Relaxed structures: LaRhGa5

In LaRhGa5, every Rh atom was replaced by Ru or Pd. Each began in the structure of LaRhGa5, and the atoms and the lattice relaxed within its symmetry.

LaRhGa5 (P4/mmm), relaxed in WC (GPAW):
{"group": "P4/mmm", "cell": {"a": 4.371, "c": 6.994}, "sites": [["Ga", "1c", 0.5, 0.5, 0], ["Ga", "4i", 0, 0.5, 0.3097], ["La", "1a", 0, 0, 0], ["Rh", "1b", 0, 0, 0.5]]}

LaRhGa5 (P4/mmm), relaxed in MS1 (VASP):
{"group": "P4/mmm", "cell": {"a": 4.388, "c": 6.975}, "sites": [["Ga", "1c", 0.5, 0.5, 0], ["Ga", "4i", 0, 0.5, 0.3103], ["La", "1a", 0, 0, 0], ["Rh", "1b", 0, 0, 0.5]]}

LaRuGa5 (P4/mmm), relaxed in WC (GPAW):
{"group": "P4/mmm", "cell": {"a": 4.363, "c": 7.033}, "sites": [["Ga", "1c", 0.5, 0.5, 0], ["Ga", "4i", 0, 0.5, 0.3122], ["La", "1a", 0, 0, 0], ["Ru", "1b", 0, 0, 0.5]]}

LaRuGa5 (P4/mmm), relaxed in r2SCAN (our DFT code):
{"group": "P4/mmm", "cell": {"a": 4.395, "c": 7.069}, "sites": [["Ga", "1c", 0.5, 0.5, 0], ["Ga", "4i", 0, 0.5, 0.3154], ["La", "1a", 0, 0, 0], ["Ru", "1b", 0, 0, 0.5]]}

LaPdGa5 (P4/mmm), relaxed in WC (GPAW):
{"group": "P4/mmm", "cell": {"a": 4.406, "c": 7.003}, "sites": [["Ga", "1c", 0.5, 0.5, 0], ["Ga", "4i", 0, 0.5, 0.3055], ["La", "1a", 0, 0, 0], ["Pd", "1b", 0, 0, 0.5]]}

LaPdGa5 (P4/mmm), relaxed in MS1 (VASP):
{"group": "P4/mmm", "cell": {"a": 4.411, "c": 7.004}, "sites": [["Ga", "1c", 0.5, 0.5, 0], ["Ga", "4i", 0, 0.5, 0.3069], ["La", "1a", 0, 0, 0], ["Pd", "1b", 0, 0, 0.5]]}
